Relaxed structures: CuAlSe2

The amount of As in CuAlSe2 was varied, by putting it in place of one Cu atom in cells of 32 and 16 atoms. In each cell the atoms and the lattice relaxed.

As substituting for Cu in CuAlSe2 (I-42d), 12.5% As, relaxed in HSE06:
32
Lattice="5.6251 -5.7034 -0.0894 5.6201 5.6985 -0.0511 -0.1362 -5.6628 11.1433" pbc="T T T"
Al 2.857 -2.709 0.008
Cu 0.166 -0.02 0.089
Se 4.21 1.084 0.836
Se 4.212 -4.265 1.278
Se 7.181 -1.537 1.299
Se 1.574 -1.375 1.499
Al 8.42 0.078 2.59
Cu 5.608 -2.864 2.709
Al 3.007 0.156 2.836
As 4.705 2.236 2.971
Se 6.832 1.359 4
Se 6.97 -4.319 4.099
Se 4.189 -1.486 4.142
Se 9.474 -1.059 4.364
Cu 2.639 -2.793 5.511
Al 5.512 -0.055 5.509
Al 5.528 -5.545 5.555
Cu 8.22 -2.843 5.551
Se 9.805 -4.261 6.767
Se 6.882 -7.067 6.852
Se 4.15 -4.141 6.952
Se 6.907 -1.349 6.963
Al 5.528 -8.536 8.209
Cu 8.355 -5.63 8.211
Cu 2.757 -5.6 8.345
Al 5.52 -2.741 8.334
Se 4.168 -7.154 9.616
Se 7.03 -4.099 9.624
Se 1.3 -4.18 9.711
Se 4.16 -1.328 9.722
Cu 5.864 -5.855 10.801
Al 2.772 -2.788 10.99

As substituting for Cu in CuAlSe2 (I-42d), 12.5% As, relaxed in PBEsol:
32
Lattice="5.5478 -5.5847 -0.1157 5.5481 5.585 -0.057 -0.1692 -5.5274 11.1349" pbc="T T T"
Al 2.824 -2.635 -0.003
Cu 0.166 -0.033 0.091
Se 4.23 1.008 0.778
Se 4.21 -4.187 1.247
Se 7.045 -1.531 1.297
Se 1.508 -1.353 1.517
Al 8.291 0.104 2.572
Cu 5.5 -2.79 2.683
Al 2.975 0.206 2.808
As 4.615 2.296 2.903
Se 6.753 1.429 4.006
Se 6.844 -4.177 4.075
Se 4.116 -1.48 4.114
Se 9.304 -1.087 4.363
Al 5.432 -5.416 5.545
Cu 2.586 -2.724 5.481
Al 5.422 -0.021 5.477
Cu 8.035 -2.771 5.556
Se 9.592 -4.158 6.723
Se 6.828 -6.917 6.824
Se 3.998 -4.049 6.932
Se 6.819 -1.296 6.961
Al 5.433 -8.363 8.175
Cu 8.231 -5.505 8.171
Cu 2.687 -5.47 8.344
Al 5.399 -2.673 8.324
Se 4.102 -6.948 9.584
Se 6.939 -4.043 9.578
Se 1.249 -4.148 9.719
Se 4.076 -1.232 9.724
Cu 5.807 -5.745 10.764
Al 2.719 -2.734 10.993

As substituting for Cu in CuAlSe2 (I-42d), 12.5% As, relaxed in r2SCAN:
32
Lattice="5.589 -5.6558 -0.0941 5.5815 5.6485 -0.0524 -0.1398 -5.6109 11.1603" pbc="T T T"
Al 2.841 -2.688 0.005
Cu 0.158 -0.017 0.086
Se 4.211 1.067 0.804
Se 4.209 -4.232 1.279
Se 7.109 -1.526 1.301
Se 1.55 -1.352 1.492
Al 8.361 0.08 2.601
Cu 5.564 -2.831 2.708
Al 2.996 0.177 2.831
As 4.668 2.242 2.949
Se 6.811 1.38 4.035
Se 6.911 -4.258 4.103
Se 4.158 -1.487 4.144
Se 9.406 -1.078 4.376
Cu 2.629 -2.779 5.517
Al 5.477 -0.053 5.518
Al 5.491 -5.497 5.566
Cu 8.145 -2.818 5.568
Se 9.71 -4.227 6.768
Se 6.864 -7.011 6.855
Se 4.091 -4.112 6.967
Se 6.871 -1.339 6.981
Al 5.491 -8.469 8.21
Cu 8.3 -5.585 8.215
Cu 2.73 -5.552 8.365
Al 5.473 -2.72 8.353
Se 4.14 -7.08 9.618
Se 6.988 -4.092 9.629
Se 1.281 -4.17 9.727
Se 4.124 -1.29 9.738
Cu 5.821 -5.813 10.811
Al 2.745 -2.764 11.006

As substituting for Cu in CuAlSe2 (I-42d), 25% As, relaxed in HSE06:
16
Lattice="3.0391 2.8071 -5.4621 -2.8108 -3.1027 -5.4883 -5.6484 5.695 0.2759" pbc="T T T"
Cu 0.134 -0.174 -10.796
Se -1.33 1.377 -9.651
Se -4.08 3.996 -9.322
Al -2.531 -0.132 -8.285
Cu 0.185 2.641 -8.192
Al -2.688 5.396 -8.043
Se -3.923 1.123 -6.735
Se -1.14 4.145 -6.736
Se -3.926 6.948 -6.592
Se -1.411 -1.297 -6.539
Al 0.25 -0.008 -5.46
Cu -2.487 2.651 -5.394
Se -4.215 3.835 -4.043
Se -1.064 1.317 -3.929
As -3.325 5.065 -2.022
Al -3.079 3.184 -0.134

As substituting for Cu in CuAlSe2 (I-42d), 25% As, relaxed in PBEsol:
16
Lattice="3.0011 2.7406 -5.4985 -2.7703 -3.0025 -5.5082 -5.5864 5.5471 0.2661" pbc="T T T"
Cu 0.08 -0.176 -10.831
Se -1.29 1.393 -9.712
Se -4.104 3.898 -9.354
Al -2.495 -0.114 -8.34
Al -2.649 5.284 -8.102
Se -1.101 4.009 -6.796
Se -3.792 1.145 -6.72
Se -1.439 -1.346 -6.555
Se -3.888 6.845 -6.637
Cu -2.412 2.614 -5.414
Al -5.334 5.531 -5.232
Se -4.13 3.715 -4.117
Se -1.118 1.252 -3.952
Cu -2.809 -0.154 -2.76
As -3.246 5.01 -2.041
Al -3.067 3.166 -0.158

As substituting for Cu in CuAlSe2 (I-42d), 25% As, relaxed in r2SCAN:
16
Lattice="3.0193 2.7821 -5.4824 -2.8058 -3.0529 -5.5047 -5.6352 5.6333 0.2583" pbc="T T T"
Cu 0.083 -0.169 -10.827
Se -1.327 1.384 -9.685
Se -4.101 3.983 -9.378
Al -2.533 -0.121 -8.317
Cu 0.168 2.627 -8.229
Al -2.695 5.357 -8.087
Se -1.148 4.095 -6.776
Se -3.861 1.142 -6.729
Se -1.434 -1.319 -6.564
Se -3.945 6.911 -6.632
Cu -2.475 2.649 -5.404
Al -5.404 5.622 -5.225
Se -4.203 3.794 -4.093
Se -1.104 1.299 -3.947
As -3.278 5.038 -2.037
Al -3.067 3.174 -0.158
